Relaxed structures: UCo4B

In UCo4B, one U atom in 6 (18-fold site) was replaced by Sr, Y or Lu. All runs used one cell of 36 atoms, in which the atoms and the lattice relaxed.

Sr substituting for U (18-fold site) in UCo4B (P6/mmm), 1 in 6, spin-polarized, relaxed in PBEsol (doubtful):
{"group": "R-3m", "cell": {"a": 8.382, "c": 20.469}, "sites": [["B", "18g", 0, 0.3368, 0.5], ["Co", "18f", 0, 0.3406, 0], ["Co", "18h", 0.0011, 0.5006, 0.5725], ["Co", "18h", 0.0117, 0.5058, 0.7622], ["Co", "18h", 0.0142, 0.5071, 0.903], ["Sr", "3b", 0, 0, 0.5], ["U", "3a", 0, 0, 0], ["U", "6c", 0, 0, 0.165], ["U", "6c", 0, 0, 0.3314]]}

Sr substituting for U (18-fold site) in UCo4B (P6/mmm), 1 in 6, spin-polarized, relaxed in r2SCAN (doubtful):
{"group": "R-3m", "cell": {"a": 8.64, "c": 20.262}, "sites": [["B", "18g", 0, 0.3358, 0.5], ["Co", "18f", 0, 0.3457, 0], ["Co", "18h", 0.0015, 0.5007, 0.5717], ["Co", "18h", 0.0128, 0.5064, 0.7628], ["Co", "18h", 0.0142, 0.5071, 0.9019], ["Sr", "3b", 0, 0, 0.5], ["U", "3a", 0, 0, 0], ["U", "6c", 0, 0, 0.1659], ["U", "6c", 0, 0, 0.3341]]}

Y substituting for U (18-fold site) in UCo4B (P6/mmm), 1 in 6, spin-polarized, relaxed in PBEsol (doubtful):
{"group": "R-3m", "cell": {"a": 8.325, "c": 20.542}, "sites": [["B", "18f", 0, 0.3305, 0], ["Co", "18g", 0, 0.334, 0.5], ["Co", "18h", 0, 0.5, 0.0705], ["Co", "18h", 0.0063, 0.5032, 0.2619], ["Co", "18h", 0.0068, 0.5034, 0.4047], ["U", "3b", 0, 0, 0.5], ["U", "6c", 0, 0, 0.167], ["U", "6c", 0, 0, 0.3338], ["Y", "3a", 0, 0, 0]]}

Y substituting for U (18-fold site) in UCo4B (P6/mmm), 1 in 6, spin-polarized, relaxed in r2SCAN (doubtful):
{"group": "R-3m", "cell": {"a": 8.553, "c": 20.432}, "sites": [["B", "18g", 0, 0.3308, 0.5], ["Co", "18f", 0, 0.3368, 0], ["Co", "18h", 0.0006, 0.5003, 0.5699], ["Co", "18h", 0.0048, 0.5024, 0.7629], ["Co", "18h", 0.0062, 0.5031, 0.9035], ["U", "3a", 0, 0, 0], ["U", "6c", 0, 0, 0.1662], ["U", "6c", 0, 0, 0.3336], ["Y", "3b", 0, 0, 0.5]]}

Lu substituting for U (18-fold site) in UCo4B (P6/mmm), 1 in 6, spin-polarized, relaxed in PBEsol (doubtful):
{"group": "R-3m", "cell": {"a": 8.305, "c": 20.554}, "sites": [["B", "18f", 0, 0.3282, 0], ["Co", "18g", 0, 0.3322, 0.5], ["Co", "18h", 0.0001, 0.5, 0.93], ["Co", "18h", 0.0043, 0.5021, 0.4052], ["Co", "18h", 0.0044, 0.5022, 0.2619], ["Lu", "3a", 0, 0, 0], ["U", "3b", 0, 0, 0.5], ["U", "6c", 0, 0, 0.1662], ["U", "6c", 0, 0, 0.3331]]}

Lu substituting for U (18-fold site) in UCo4B (P6/mmm), 1 in 6, spin-polarized, relaxed in r2SCAN (doubtful):
{"group": "R-3m", "cell": {"a": 8.526, "c": 20.457}, "sites": [["B", "18g", 0, 0.3296, 0.5], ["Co", "18f", 0, 0.335, 0], ["Co", "18h", 0.0003, 0.5001, 0.5696], ["Co", "18h", 0.0026, 0.5013, 0.7629], ["Co", "18h", 0.0037, 0.5019, 0.9037], ["Lu", "3b", 0, 0, 0.5], ["U", "3a", 0, 0, 0], ["U", "6c", 0, 0, 0.1665], ["U", "6c", 0, 0, 0.3341]]}
